MgGe2ZnO4 (P3m1)

This crystal was built from MgCd2ZnO4 (P3m1; itself made from ZnO by substitution) by replacing Cd by Ge.

We optimised the atoms and lattice with plane-wave PBEsol in Quantum ESPRESSO, keeping the symmetry. We then ran the hybrid PBE0@PBE (GPAW) on the result. For comparison we relaxed it with the machine-learned potential SevenNet-0.

Computing times, on virtual CPUs of a shared server
Method | k-points | One run
PBEsol (Quantum ESPRESSO) | 12×12×3 | 2 min on 4 CPUs
SCAN (VASP) | 12×12×3 | not given
PBE0@PBE (GPAW) | 7×7×2 | not given
SevenNet-0 | n/a | under 1 s on 1 CPU
One run is the wall time to compute the 8-atom cell from scratch, at fixed geometry with those k-points, plus any analysis of its bands, orbitals and charges, which differs between methods.

A machine-learned potential finds that this structure, once disturbed, distorts and gains at least 163 meV per atom. The PBE0@PBE k-mesh misses a band edge, which was reached by a step of 0.16 eV along the PBEsol bands.

Trigonal, P3m1 (No. 156), with a = 3.237 Å, c = 12.268 Å
O 1b (1/3, 2/3, 0.3983), 1a (0, 0, 0.1898), 1b (1/3, 2/3, 0.9859), 1a (0, 0, 0.6924)
Mg 1a (0, 0, 0.0210)
Zn 1b (1/3, 2/3, 0.2252)
Ge 1b (1/3, 2/3, 0.7711), 1a (0, 0, 0.4769)

Method | Band gap (eV) | Formation energy (eV/atom) | Volume per atom (Å³) | Harmonic-mean electron mass (m_e)
PBEsol | 0.56 | −1.362 | 13.92 | 0.964
PBE0@PBE | 2.12 | n/a | n/a | n/a
SevenNet-0 | n/a | −1.427 | 14.12 | n/a

In PBEsol the gap is indirect; the valence edge is mainly O p and Ge s; the conduction edge is mainly Ge p and O p. PBE in the program GPAW disagrees on the volume per atom, giving 15.56 Å³. RevPBE+U in the program VASP has no result, as it relaxes the crystal to another structure.

At 0 K, SevenNet-0 finds it unstable, with imaginary vibration at the zone centre (down to 87i cm⁻¹).